Relaxed structures: Se

The amount of Be in Se was varied, by putting it in place of one Se atom in cells of 27, 18 and 9 atoms. In each cell the atoms and the lattice relaxed.

Se (P3121), relaxed in rev-vdW-DF2 (VASP):
{"group": "P3_121", "cell": {"a": 4.115, "c": 5.163}, "sites": [["Se", "3a", 0, 0.2463, "2/3"]]}

Se (P3121), relaxed in PBEsol+D3 (GPAW):
{"group": "P3_121", "cell": {"a": 3.933, "c": 5.131}, "sites": [["Se", "3a", 0, 0.2577, "2/3"]]}

Be substituting for Se in Se (P3121), 3.7% Be, relaxed in rev-vdW-DF2 (VASP):
27
Lattice="0 7.3041 5.1894 -6.2459 3.5493 -5.0456 -6.2459 -3.5493 5.0456" pbc="T T T"
Be -6.036 3.572 -3.348
Se -6.656 4.537 -1.612
Se -6.66 2.676 0.018
Se -2.57 2.71 0.036
Se -10.85 2.655 0.116
Se -4.575 6.358 0.104
Se -6.656 9.911 0.106
Se -7.288 0.023 1.698
Se -3.202 0.023 1.698
Se -9.307 3.619 1.747
Se -5.18 3.566 1.749
Se -1.108 3.635 1.767
Se -7.354 7.264 1.772
Se -3.061 7.28 1.793
Se -8.833 0.911 3.371
Se -4.693 0.869 3.44
Se -10.821 4.541 3.435
Se -6.706 4.535 3.432
Se -2.675 4.519 3.425
Se -4.604 8.244 3.423
Se -8.816 8.189 3.503
Se -4.693 6.481 5.145
Se -6.706 2.815 5.153
Se -2.675 2.831 5.16
Se -8.833 6.439 5.214
Se -5.18 3.784 6.836
Se -6.66 4.674 8.567

Be substituting for Se in Se (P3121), 3.7% Be, relaxed in r2SCAN+D3(BJ) (VASP):
27
Lattice="0 7.771 5.1112 -6.4746 3.7268 -4.9 -6.4746 -3.7268 4.9" pbc="T T T"
Be -6.554 3.762 -3.243
Se -6.899 4.762 -1.498
Se -6.848 2.892 0.029
Se -2.604 2.924 0.077
Se -6.899 10.533 0.123
Se -11.186 2.834 0.157
Se -4.651 6.83 0.168
Se -7.615 0.035 1.657
Se -3.43 0.035 1.657
Se -9.68 3.811 1.719
Se -5.432 3.753 1.715
Se -1.224 3.865 1.768
Se -7.699 7.703 1.757
Se -3.205 7.758 1.805
Se -9.104 0.885 3.304
Se -6.891 4.728 3.349
Se -4.854 0.81 3.396
Se -11.125 4.739 3.356
Se -2.761 4.734 3.363
Se -9.079 8.645 3.447
Se -4.711 8.734 3.368
Se -4.854 7.032 5.029
Se -6.891 3.113 5.076
Se -2.761 3.108 5.062
Se -9.104 6.957 5.121
Se -5.432 4.088 6.71
Se -6.848 4.949 8.396

Be substituting for Se in Se (P3121), 5.56% Be, relaxed in rev-vdW-DF2 (VASP):
18
Lattice="5.8733 3.6546 0.3237 0.099 -7.477 -0.3375 -0.258 -0.4807 -10.0483" pbc="T T T"
Se 1.258 -5.131 -10.072
Se 5.264 2.035 -9.759
Se 2.938 -1.122 -9.645
Se 2.916 -4.169 -8.551
Be 0.886 -1.131 -8.441
Se 4.734 -0.251 -8.072
Se 5.747 -3.48 -7.166
Se 1.437 -2.88 -7.042
Se 3.299 0.786 -6.435
Se 1.212 -5.203 -4.992
Se 5.32 2.582 -4.933
Se 3.299 -1.067 -4.84
Se 2.782 -4.094 -3.537
Se 0.832 0.075 -3.34
Se 4.676 -0.123 -3.043
Se 1.419 -2.994 -1.801
Se 5.317 -3.004 -1.547
Se 3.164 0.976 -1.46

Be substituting for Se in Se (P3121), 5.56% Be, relaxed in PBEsol+D3 (GPAW):
18
Lattice="5.6952 3.4481 0.2739 0.089 -7.044 -0.2772 -0.2181 -0.3754 -9.9645" pbc="T T T"
Se 1.246 -4.784 -9.979
Se 5.102 2.015 -9.684
Se 2.893 -1.038 -9.604
Se 2.919 -3.877 -8.442
Be 0.903 -0.928 -8.344
Se 4.665 -0.188 -8.049
Se 5.523 -3.149 -6.992
Se 1.406 -2.677 -6.91
Se 3.173 0.802 -6.439
Se 1.218 -4.843 -4.958
Se 3.194 -1.061 -4.856
Se 5.118 2.358 -4.904
Se 2.734 -3.767 -3.433
Se 0.854 -0.015 -3.325
Se 4.581 -0.092 -3.086
Se 1.318 -2.674 -1.73
Se 5.158 -2.758 -1.576
Se 3.062 0.976 -1.505

Be substituting for Se in Se (P3121), 11.1% Be, relaxed in rev-vdW-DF2 (VASP):
9
Lattice="3.7443 0.6529 4.9706 -1.6734 4.9291 5.2374 -1.6039 -3.5773 4.2983" pbc="T T T"
Se -0.12 1.008 2.794
Se -0.407 -0.255 4.805
Se 1.353 0.78 6.329
Be -0.789 4.384 6.795
Se -0.02 2.484 7.841
Se 1.549 -1.96 7.943
Se -0.437 0.849 10.046
Se 1.523 4.438 10.154
Se 1.288 1.872 11.525

Be substituting for Se in Se (P3121), 11.1% Be, relaxed in PBEsol+D3 (GPAW):
9
Lattice="3.6806 0.5989 4.8657 -1.6387 4.743 5.0932 -1.5648 -3.4892 4.226" pbc="T T T"
Se -0.148 1.002 2.763
Se -0.41 -0.311 4.718
Se 1.365 0.706 6.206
Be -0.754 4.244 6.611
Se -0.057 2.329 7.676
Se 1.51 -1.909 7.784
Se -0.4 0.736 9.801
Se 1.517 4.215 9.875
Se 1.328 1.739 11.264

Be substituting for Se in Se (P3121), 11.1% Be, relaxed in r2SCAN+D3(BJ) (VASP):
9
Lattice="3.7341 0.7431 4.9353 -1.7284 5.1344 5.3077 -1.6306 -3.58 4.2266" pbc="T T T"
Se -0.081 0.985 2.758
Se -0.419 -0.086 4.807
Se 1.263 0.95 6.285
Be -0.872 4.507 6.861
Se 0.092 2.729 7.808
Se 1.567 -1.955 7.856
Se -0.521 1.114 10.016
Se 1.385 4.728 10.233
Se 1.093 2.095 11.497
